Relaxed structures: ZrTi3Si8

The amount of Ge in ZrTi3Si8 was varied, by putting it in place of one Si atom (next to 2 Si and 4 Ti) in cells of 36, 24 and 12 atoms. In each cell the atoms and the lattice relaxed.

Ge substituting for Si (next to 2 Si and 4 Ti) in ZrTi3Si8 (Amm2), 4.17% Ge, relaxed in r2SCAN:
36
Lattice="-7.1806 3.5767 0 0.0001 -5.3648 -6.9822 0.0001 -5.3648 6.9822" pbc="T T T"
Zr 0 -5.365 -5.522
Si -3.59 -3.577 -3.474
Si 0.001 -7.153 -3.4
Si -5.361 -5.364 -3.435
Si -1.821 -5.364 -3.435
Si -0.001 -3.577 -3.4
Si -5.36 -1.789 -3.435
Si -1.82 -1.789 -3.435
Ti -1.795 -7.14 -1.451
Ti -5.386 -0.013 -1.451
Ti -5.377 -3.577 -1.444
Ti -1.804 -3.576 -1.444
Si -3.591 -5.364 -0.895
Si -3.589 -1.789 -0.895
Si -0.008 -8.938 -0.825
Si 0 -5.365 -0.832
Si -7.172 1.785 -0.825
Si -5.318 -5.365 0.716
Si -1.864 -5.366 0.715
Si -5.316 -1.787 0.715
Si -1.862 -1.788 0.716
Si -1.849 -8.94 0.764
Si -5.331 1.787 0.764
Ti -3.591 -7.148 1.504
Zr -7.177 -3.573 1.457
Ti -3.59 -3.577 1.485
Zr -0.004 -3.58 1.457
Ti -3.59 -0.005 1.504
Si -3.59 -5.369 3.495
Si -5.362 -3.577 3.537
Si -1.818 -3.576 3.537
Si -3.591 -1.784 3.495
Si 0 -5.365 3.581
Ti -1.791 -5.377 5.532
Ti -5.389 -1.776 5.532
Ge -3.59 -3.577 6.075

Ge substituting for Si (next to 2 Si and 4 Ti) in ZrTi3Si8 (Amm2), 4.17% Ge, relaxed in PBEsol:
36
Lattice="-7.1658 3.5654 0 0.0004 -5.3473 -6.8681 0.0004 -5.3473 6.8681" pbc="T T T"
Zr 0 -5.347 -5.446
Si -5.349 -5.346 -3.384
Si -1.817 -5.346 -3.384
Si -3.582 -3.565 -3.421
Si -5.348 -1.783 -3.384
Si -1.816 -1.783 -3.384
Si 0.001 -7.129 -3.346
Si 0 -3.565 -3.346
Ti -1.793 -7.117 -1.414
Ti -5.363 -3.565 -1.409
Ti -1.802 -3.564 -1.409
Ti -5.372 -0.012 -1.414
Si -3.584 -5.346 -0.899
Si -3.581 -1.783 -0.899
Si -0.008 -8.909 -0.838
Si 0 -5.347 -0.844
Si -7.157 1.779 -0.838
Si -5.306 -5.346 0.737
Si -1.86 -5.348 0.736
Si -5.305 -1.781 0.736
Si -1.859 -1.783 0.737
Si -1.845 -8.91 0.786
Si -5.32 1.781 0.786
Zr -7.162 -3.561 1.42
Ti -3.582 -3.565 1.445
Zr -0.003 -3.568 1.42
Ti -3.583 -7.124 1.461
Ti -3.582 -0.005 1.461
Si -3.582 -5.352 3.433
Si -3.583 -1.777 3.433
Si 0 -5.347 3.521
Si -5.351 -3.564 3.474
Si -1.814 -3.565 3.474
Ti -1.79 -5.36 5.455
Ti -5.375 -1.77 5.455
Ge -3.582 -3.565 5.957

Ge substituting for Si (next to 2 Si and 4 Ti) in ZrTi3Si8 (Amm2), 6.25% Ge, relaxed in r2SCAN:
24
Lattice="0 1.7882 -6.9949 0 7.1523 -0.0001 7.1874 -3.5761 0.0001" pbc="T T T"
Si 1.864 3.576 -6.281
Si 5.324 3.576 -6.281
Si 5.334 0 -6.232
Si 1.854 7.152 -6.232
Zr 7.186 -1.788 -5.534
Ti 3.594 1.795 -5.489
Zr 0.001 5.364 -5.534
Ti 3.594 5.357 -5.49
Si 3.594 0.006 -3.49
Si 3.594 3.571 -3.492
Si 1.819 5.362 -3.451
Si 5.368 5.362 -3.451
Si 1.82 1.789 -3.444
Si 5.368 1.789 -3.444
Si 0 3.577 -3.409
Si 0 7.153 -3.409
Ti 1.793 0.014 -1.457
Ti 5.394 0.014 -1.457
Ti 1.793 3.563 -1.455
Ti 5.395 3.563 -1.455
Si 3.594 1.788 -0.895
Ge 3.594 5.365 -0.912
Si 7.176 -1.788 -0.824
Si 0.012 5.364 -0.824

Ge substituting for Si (next to 2 Si and 4 Ti) in ZrTi3Si8 (Amm2), 6.25% Ge, relaxed in PBEsol:
24
Lattice="0 1.7822 -6.8776 0 7.1286 0 7.1745 -3.5643 0" pbc="T T T"
Si 5.324 0 -6.093
Si 1.86 3.564 -6.142
Si 5.314 3.564 -6.142
Si 1.851 7.129 -6.093
Zr -0.001 1.782 -5.455
Zr 0.001 5.346 -5.455
Ti 3.587 1.789 -5.416
Ti 3.587 5.339 -5.417
Si 3.587 0.006 -3.435
Si 1.816 1.784 -3.392
Si 5.358 1.784 -3.392
Si 0 3.565 -3.352
Si 3.587 3.559 -3.437
Si 1.816 5.344 -3.398
Si 5.358 5.344 -3.398
Si 0 7.129 -3.352
Ti 1.793 0.013 -1.419
Ti 5.381 0.013 -1.419
Ti 1.793 3.552 -1.417
Ti 5.382 3.552 -1.417
Si 3.587 1.782 -0.9
Ge 3.587 5.347 -0.914
Si 7.162 -1.782 -0.837
Si 0.012 5.347 -0.837

Ge substituting for Si (next to 2 Si and 4 Ti) in ZrTi3Si8 (Amm2), 12.5% Ge, relaxed in r2SCAN:
12
Lattice="0 3.5853 0 0 -1.7926 -7.0196 -7.1999 0 0" pbc="T T T"
Si -5.343 0 -6.261
Si -1.857 0 -6.261
Zr 0 1.793 -5.556
Ti -3.6 1.793 -5.497
Si -3.6 0 -3.51
Si -5.382 1.793 -3.465
Si -1.818 1.793 -3.465
Si 0 0 -3.427
Ti -5.419 0 -1.47
Ti -1.78 0 -1.47
Ge -3.6 1.793 -0.919
Si 0 1.793 -0.816

Ge substituting for Si (next to 2 Si and 4 Ti) in ZrTi3Si8 (Amm2), 12.5% Ge, relaxed in PBEsol:
12
Lattice="0 3.5728 0 0 -1.7864 -6.9025 -7.1851 0 0" pbc="T T T"
Si -5.332 0 -6.123
Si -1.853 0 -6.123
Zr 0 1.786 -5.477
Ti -3.593 1.786 -5.426
Si -3.593 0 -3.456
Si 0 0 -3.371
Si -5.371 1.786 -3.412
Si -1.814 1.786 -3.412
Ti -5.406 0 -1.431
Ti -1.78 0 -1.431
Ge -3.593 1.786 -0.923
Si 0 1.786 -0.829
